Orthorhombic In3Ga3PAs5 from first principles

The starting structure is that of InGaAs2 (P-4m2), with 1/6 of the As replaced by P in one ordered arrangement.

How was it computed?
r2SCAN: meta-GGA DFT (VASP), gave the structure
PBEsol0: hybrid DFT (VASP), at the r2SCAN geometry
PBEsol: plane-wave DFT (VASP), relaxed for itself

Computing times, on virtual CPUs of a shared Intel Xeon server
Method | k-points | One run
r2SCAN (VASP) | 6×2×4 | not given
PBEsol (VASP) | 6×2×4 | not given
SCAN (GPAW) | 6×2×4 | 10 min on 2 CPUs
PBEsol0 (VASP) | 3×1×2 | not given
One run is the wall time to compute the 12-atom cell from scratch, at fixed geometry with those k-points, plus any analysis of its bands, orbitals and charges, which differs between methods.

The formation energy's elemental references include orthorhombic P.

Where are the atoms?
{"space_group": "Pmm2 (No. 25)", "abc_angstrom": [4.135, 12.38, 5.876], "angles": [90, 90, 90], "sites": [["P", "1c", 0.5, 0, 0.7704], ["Ga", "2h", 0.5, 0.1609, 0.9976], ["Ga", "1d", 0.5, 0.5, 0.9974], ["As", "2g", 0, 0.1634, 0.2303], ["As", "2h", 0.5, 0.3307, 0.7698], ["As", "1b", 0, 0.5, 0.2284], ["In", "1a", 0, 0, 0.5136], ["In", "2g", 0, 0.3321, 0.4974]]}

What is known of its stability?
At 0 K, the machine-learned potential PET-OMat-S finds no imaginary vibration in a supercell of 48 atoms.

What does the calculation predict?
Property | r2SCAN | PBEsol0 | PBEsol
Band gap (eV) | 0.44 | 1.51 | 0.00
Formation energy (eV/atom) | −0.400 | n/a | −0.237
Volume per atom (Å³) | 25.06 | n/a | 24.92
Harmonic-mean electron mass (m_e) | 0.034 | n/a | n/a
Harmonic-mean hole mass (m_e) | 0.08 | n/a | n/a

In r2SCAN the valence edge is mainly As p; the conduction edge is mainly As s and Ga s. The tight-binding model GFN1-xTB has no result, as it failed a test of convergence.